Relaxed structures: SrPtSb

One point defect at a time was put into strained SrPtSb: Sb vacancy; Sb-on-Pt antisite. The perfect cell has 24 atoms. Its lattice was held, and the atoms relaxed.

A neutral Sb vacancy in SrPtSb (P-6m2), under +0.75% of biaxial strain in the (0001) plane (on the ordered crystal's own axes), 24-atom cell, relaxed in PBEsol:
{"group": "P-6m2", "cell": {"a": 9.089, "c": 8.791}, "sites": [["Pt", "1e", "2/3", "1/3", 0], ["Pt", "1f", "2/3", "1/3", 0.5], ["Pt", "3j", 0.1677, 0.3355, 0], ["Pt", "3k", 0.1787, 0.3574, 0.5], ["Sb", "1a", 0, 0, 0], ["Sb", "3j", 0.5015, 0.003, 0], ["Sb", "3k", 0.5044, 0.0088, 0.5], ["Sr", "2h", "1/3", "2/3", 0.2487], ["Sr", "6n", 0.3248, 0.1624, 0.254]]}

A neutral Sb-on-Pt antisite in SrPtSb (P-6m2), under +0.75% of biaxial strain in the (0001) plane (on the ordered crystal's own axes), 24-atom cell, relaxed in PBEsol:
{"group": "P3m1", "cell": {"a": 9.089, "c": 8.791}, "sites": [["Pt", "1c", "2/3", "1/3", 0.3267], ["Pt", "3d", 0.1649, 0.3299, 0.7399], ["Pt", "3d", 0.1674, 0.3348, 0.2462], ["Sb", "1a", 0, 0, 0.2197], ["Sb", "1a", 0, 0, 0.7739], ["Sb", "1c", "2/3", "1/3", 0.6336], ["Sb", "3d", 0.0131, 0.5066, 0.7632], ["Sb", "3d", 0.5022, 0.0044, 0.2549], ["Sr", "1b", "1/3", "2/3", 0.0202], ["Sr", "1b", "1/3", "2/3", 0.4995], ["Sr", "3d", 0.2913, 0.1456, 0.4883], ["Sr", "3d", 0.34, 0.17, 0.0027]]}
